Relaxed structures: NiSi

Films of NiSi with (100) faces were cut to different thicknesses. Each has the bulk's composition, and bare surfaces. The in-plane lattice was held at the bulk's, and all atoms relaxed.

The (100) surface of NiSi (Pnma), 5.0 Å film, relaxed in LDA (VASP):
8
Lattice="3.3542 0 0 0 5.4718 0 0 0 17.3445" pbc="T T F"
Si 2.516 4.974 6.628
Ni 2.516 1.717 7.391
Ni 0.839 3.722 7.477
Si 0.839 0.531 8.252
Si 2.516 3.267 9.093
Ni 2.516 0.986 9.868
Ni 0.839 4.453 9.953
Si 0.839 2.238 10.717

The (100) surface of NiSi (Pnma), 7.6 Å film, relaxed in LDA (VASP):
12
Lattice="3.3542 0 0 0 5.4718 0 0 0 19.8695" pbc="T T F"
Si 2.516 4.933 6.637
Ni 2.516 1.675 7.357
Ni 0.839 3.696 7.497
Si 0.839 0.534 8.242
Si 2.516 3.181 9.034
Ni 2.516 0.991 9.92
Ni 0.839 4.481 9.95
Si 0.839 2.291 10.835
Si 2.516 4.938 11.627
Ni 2.516 1.776 12.373
Ni 0.839 3.797 12.513
Si 0.839 0.539 13.233

The (100) surface of NiSi (Pnma), 10.1 Å film, relaxed in LDA (VASP):
16
Lattice="3.3542 0 0 0 5.4718 0 0 0 22.3945" pbc="T T F"
Si 2.516 4.952 6.619
Ni 2.516 1.686 7.379
Ni 0.839 3.719 7.497
Si 0.839 0.529 8.238
Si 2.516 3.21 9.033
Ni 2.516 1.025 9.887
Ni 0.839 4.489 9.973
Si 0.839 2.276 10.827
Si 2.516 5.012 11.568
Ni 2.516 1.753 12.422
Ni 0.839 3.761 12.508
Si 0.839 0.474 13.361
Si 2.516 3.265 14.157
Ni 2.516 0.983 14.898
Ni 0.839 4.422 15.016
Si 0.839 2.216 15.776
